Crystal record: CsRbMg2Sb2 (P4mm)

The starting structure is a calculated one from the Open Quantum Materials Database.

Method
Structure relaxed by r2SCAN in our DFT code. Also run on that structure: LDA+SOC (GPAW). Relaxed separately: the hybrid HSE06 (our DFT code) and PBEsol (our DFT code).

Computing times, on virtual CPUs of a shared AMD EPYC server
Method | k-points | One run
r2SCAN (our DFT code) | 8×8×4 | 65 s on 1 CPU
r2SCAN (VASP) | 8×8×4 | not given
PBEsol (our DFT code) | 8×8×4 | 44 s on 1 CPU
LDA+SOC (GPAW) | 8×8×4 | not given
r2SCAN+rVV10 (VASP) | 8×8×4 | not given
HSE06 (our DFT code) | 8×8×4 | 82 s on 6 CPUs
HSEsol (our DFT code) | 8×8×4 | 60 s on 6 CPUs
One run is the wall time to compute the 6-atom cell from scratch, at fixed geometry with those k-points, plus any analysis of its bands, orbitals and charges, which differs between methods.

Structure
{"space_group": "P4mm (No. 99)", "abc_angstrom": [4.916, 4.916, 8.846], "angles": [90, 90, 90], "sites": [["Mg", "2c", 0, 0.5, 0.6457], ["Rb", "1b", 0.5, 0.5, 0.3035], ["Sb", "1a", 0, 0, 0.4634], ["Sb", "1b", 0.5, 0.5, 0.8259], ["Cs", "1a", 0, 0, 0.0071]]}

Properties
Property | Method and value
Band gap (eV) | r2SCAN gives 1.36, HSE06 gives 1.50, PBEsol gives 0.92, LDA+SOC gives 0.66
Formation energy (eV/atom) | r2SCAN gives −0.739, HSE06 gives −0.680, PBEsol gives −0.598
Volume per atom (Å³) | r2SCAN gives 35.63, HSE06 gives 35.67, PBEsol gives 34.43
Bulk modulus (GPa) | r2SCAN gives 20, HSE06 gives 19, PBEsol gives 20
Harmonic-mean electron mass (m_e) | r2SCAN gives 0.302, HSE06 gives 0.278, PBEsol gives 0.282
Harmonic-mean hole mass (m_e) | r2SCAN gives 0.53, HSE06 gives 0.49, PBEsol gives 0.47
Shear modulus (GPa) | r2SCAN gives 12, HSE06 gives 13, PBEsol gives 13

In r2SCAN the gap is indirect; the valence edge is mainly Sb p; the conduction edge is mainly Mg s. Local-orbital optB88-vdW in the program CP2K has no result, as it failed a test of convergence.

Stability
At 0 K, PBEsol finds no imaginary vibration at the zone centre.